Relaxed structures: WMoSe4

In WMoSe4, one Mo atom in 4 was replaced by Fe, Nb or Bi. All runs used one cell of 24 atoms, in which the atoms and the lattice relaxed.

Fe substituting for Mo in WMoSe4 (P-6m2), 1 in 4, spin-polarized, relaxed in PBE+D3(BJ) (GPAW):
{"group": "P-6m2", "cell": {"a": 6.56, "c": 12.698}, "sites": [["Fe", "1a", 0, 0, 0], ["Mo", "3j", 0.502, 0.004, 0], ["Se", "2g", 0, 0, 0.3675], ["Se", "2i", "2/3", "1/3", 0.133], ["Se", "6n", 0.0003, 0.5001, 0.3672], ["Se", "6n", 0.1626, 0.3252, 0.1276], ["W", "1f", "2/3", "1/3", 0.5], ["W", "3k", 0.1667, 0.3334, 0.5]]}

Nb substituting for Mo in WMoSe4 (P-6m2), 1 in 4, spin-polarized, relaxed in PBE+D3(BJ) (GPAW):
{"group": "P-6m2", "cell": {"a": 6.599, "c": 12.616}, "sites": [["Mo", "3j", 0.0015, 0.5007, 0], ["Nb", "1a", 0, 0, 0], ["Se", "2g", 0, 0, 0.3671], ["Se", "2i", "2/3", "1/3", 0.1309], ["Se", "6n", 0, 0.5, 0.3671], ["Se", "6n", 0.1686, 0.3373, 0.1332], ["W", "1f", "2/3", "1/3", 0.5], ["W", "3k", 0.1667, 0.3333, 0.5]]}

Bi substituting for Mo in WMoSe4 (P-6m2), 1 in 4, relaxed in PBE+D3(BJ) (GPAW):
{"group": "P-6m2", "cell": {"a": 6.736, "c": 12.651}, "sites": [["Bi", "1a", 0, 0, 0], ["Mo", "3j", 0.0108, 0.5054, 0], ["Se", "2g", 0, 0, 0.3693], ["Se", "2i", "2/3", "1/3", 0.1256], ["Se", "6n", 0.1821, 0.3642, 0.1393], ["Se", "6n", 0.5001, 0.0003, 0.3695], ["W", "1f", "2/3", "1/3", 0.5], ["W", "3k", 0.1668, 0.3335, 0.5]]}
